Relaxed structures: NbMo3S4Se4

In NbMo3S4Se4, every Mo atom was replaced by V, W or Re. Each began in the structure of NbMo3S4Se4, and the atoms and the lattice relaxed within its symmetry.

NbMo3S4Se4 (P3m1), relaxed in PBE+D3(BJ) (GPAW):
{"group": "P3m1", "cell": {"a": 3.25, "c": 24.553}, "sites": [["Mo", "1b", "1/3", "2/3", 0.8727], ["Mo", "1c", "2/3", "1/3", 0.1328], ["Mo", "1c", "2/3", "1/3", 0.6249], ["Nb", "1b", "1/3", "2/3", 0.3745], ["S", "1b", "1/3", "2/3", 0.1945], ["S", "1b", "1/3", "2/3", 0.6864], ["S", "1c", "2/3", "1/3", 0.3102], ["S", "1c", "2/3", "1/3", 0.439], ["Se", "1b", "1/3", "2/3", 0.0637], ["Se", "1b", "1/3", "2/3", 0.5557], ["Se", "1c", "2/3", "1/3", 0.8043], ["Se", "1c", "2/3", "1/3", 0.9413]]}

NbW3S4Se4 (P3m1), relaxed in PBE+D3(BJ) (GPAW):
{"group": "P3m1", "cell": {"a": 3.252, "c": 24.666}, "sites": [["Nb", "1b", "1/3", "2/3", 0.3745], ["S", "1b", "1/3", "2/3", 0.1949], ["S", "1b", "1/3", "2/3", 0.686], ["S", "1c", "2/3", "1/3", 0.3105], ["S", "1c", "2/3", "1/3", 0.4387], ["Se", "1b", "1/3", "2/3", 0.064], ["Se", "1b", "1/3", "2/3", 0.555], ["Se", "1c", "2/3", "1/3", 0.8043], ["Se", "1c", "2/3", "1/3", 0.9417], ["W", "1b", "1/3", "2/3", 0.873], ["W", "1c", "2/3", "1/3", 0.1331], ["W", "1c", "2/3", "1/3", 0.6243]]}

NbRe3S4Se4 (P3m1), unstable to distortion according to a learned potential, relaxed in PBE+D3(BJ) (GPAW):
{"group": "P3m1", "cell": {"a": 3.226, "c": 24.151}, "sites": [["Nb", "1b", "1/3", "2/3", 0.3759], ["Re", "1b", "1/3", "2/3", 0.8729], ["Re", "1c", "2/3", "1/3", 0.1356], ["Re", "1c", "2/3", "1/3", 0.6226], ["S", "1b", "1/3", "2/3", 0.1966], ["S", "1b", "1/3", "2/3", 0.6837], ["S", "1c", "2/3", "1/3", 0.3101], ["S", "1c", "2/3", "1/3", 0.4417], ["Se", "1b", "1/3", "2/3", 0.0628], ["Se", "1b", "1/3", "2/3", 0.5507], ["Se", "1c", "2/3", "1/3", 0.8031], ["Se", "1c", "2/3", "1/3", 0.9444]]}

NbV3S4Se4 (P3m1), held on the lattice of NbMo3S4Se4, spin-polarized, relaxed in PBE+D3(BJ) (GPAW):
{"group": "P3m1", "cell": {"a": 3.25, "c": 24.553}, "sites": [["Nb", "1b", "1/3", "2/3", 0.3735], ["S", "1b", "1/3", "2/3", 0.1907], ["S", "1b", "1/3", "2/3", 0.685], ["S", "1c", "2/3", "1/3", 0.309], ["S", "1c", "2/3", "1/3", 0.438], ["Se", "1b", "1/3", "2/3", 0.0658], ["Se", "1b", "1/3", "2/3", 0.5599], ["Se", "1c", "2/3", "1/3", 0.8068], ["Se", "1c", "2/3", "1/3", 0.9383], ["V", "1b", "1/3", "2/3", 0.8724], ["V", "1c", "2/3", "1/3", 0.1333], ["V", "1c", "2/3", "1/3", 0.6274]]}
